Relaxed structures: SrCaO4

In SrCaO4, every Ca atom was replaced by Mg or Ba. Each began in the structure of SrCaO4, and the atoms and the lattice relaxed within its symmetry.

SrCaO4 (C2), relaxed in r2SCAN (VASP):
{"group": "C2", "cell": {"a": 7.021, "b": 3.741, "c": 7.241, "beta": 118.31}, "sites": [["Ca", "2b", 0, 0.2982, 0.5], ["O", "4c", 0.2304, 0.9986, 0.8205], ["O", "4c", 0.2497, 0.2985, 0.3497], ["Sr", "2a", 0, 0.9998, 0]]}

SrCaO4 (C2), relaxed in PBEsol (VASP):
{"group": "C2", "cell": {"a": 6.969, "b": 3.728, "c": 7.159, "beta": 118.04}, "sites": [["Ca", "2b", 0, 0.2976, 0.5], ["O", "4c", 0.2319, 0.0003, 0.8207], ["O", "4c", 0.2494, 0.7965, 0.6497], ["Sr", "2a", 0, 0.0008, 0]]}

SrCaO4 (C2), relaxed in HSE06 (VASP):
{"group": "C2", "cell": {"a": 6.956, "b": 3.774, "c": 7.234, "beta": 117.61}, "sites": [["Ca", "2b", 0, 0.2927, 0.5], ["O", "4c", 0.2349, 0.0024, 0.8195], ["O", "4c", 0.2484, 0.795, 0.6528], ["Sr", "2a", 0, 0.0047, 0]]}

SrMgO4 (C2), relaxed in PBEsol (VASP):
{"group": "C2", "cell": {"a": 6.54, "b": 3.757, "c": 6.648, "beta": 117.04}, "sites": [["Mg", "2b", 0, 0.3293, 0.5], ["O", "4c", 0.2259, 0.0212, 0.7856], ["O", "4c", 0.2464, 0.7549, 0.6279], ["Sr", "2a", 0, 0.0105, 0]]}

SrBaO4 (C2/m), unstable to distortion according to a learned potential, relaxed in r2SCAN (VASP):
{"group": "C2/m", "cell": {"a": 7.749, "b": 3.658, "c": 7.377, "beta": 118.65}, "sites": [["Ba", "2d", 0, 0.5, 0.5], ["O", "4i", 0.1091, 0, 0.8214], ["O", "4i", 0.111, 0, 0.2924], ["Sr", "2b", 0, 0.5, 0]]}

SrBaO4 (C2/m), unstable to distortion according to a learned potential, relaxed in PBEsol (VASP):
{"group": "C2/m", "cell": {"a": 7.665, "b": 3.631, "c": 7.318, "beta": 118.86}, "sites": [["Ba", "2d", 0, 0.5, 0.5], ["O", "4i", 0.1089, 0, 0.8222], ["O", "4i", 0.112, 0, 0.295], ["Sr", "2b", 0, 0.5, 0]]}

SrBaO4 (C2/m), unstable to distortion according to a learned potential, relaxed in HSE06 (VASP):
{"group": "C2/m", "cell": {"a": 7.756, "b": 3.658, "c": 7.369, "beta": 118.55}, "sites": [["Ba", "2d", 0, 0.5, 0.5], ["O", "4i", 0.1061, 0, 0.8193], ["O", "4i", 0.1101, 0, 0.2928], ["Sr", "2b", 0, 0.5, 0]]}

SrBaO4 (C2), held on the lattice of SrCaO4, relaxed in r2SCAN (VASP):
{"group": "C2", "cell": {"a": 7.022, "b": 3.74, "c": 7.242, "beta": 118.33}, "sites": [["Ba", "2b", 0, 0.4316, 0.5], ["O", "4c", 0.1671, 0.354, 0.2701], ["O", "4c", 0.1771, 0.9504, 0.8009], ["Sr", "2a", 0, 0.8516, 0]]}

SrBaO4 (C2), held on the lattice of SrCaO4, relaxed in PBEsol (VASP):
{"group": "C2", "cell": {"a": 6.969, "b": 3.728, "c": 7.159, "beta": 118.04}, "sites": [["Ba", "2b", 0, 0.4455, 0.5], ["O", "4c", 0.1656, 0.343, 0.2651], ["O", "4c", 0.1726, 0.9618, 0.7952], ["Sr", "2a", 0, 0.8369, 0]]}

SrBaO4 (C2), held on the lattice of SrCaO4, relaxed in HSE06 (VASP):
{"group": "C2", "cell": {"a": 6.956, "b": 3.773, "c": 7.234, "beta": 117.61}, "sites": [["Ba", "2b", 0, 0.4578, 0.5], ["O", "4c", 0.1636, 0.3334, 0.258], ["O", "4c", 0.1695, 0.97, 0.7887], ["Sr", "2a", 0, 0.8274, 0]]}
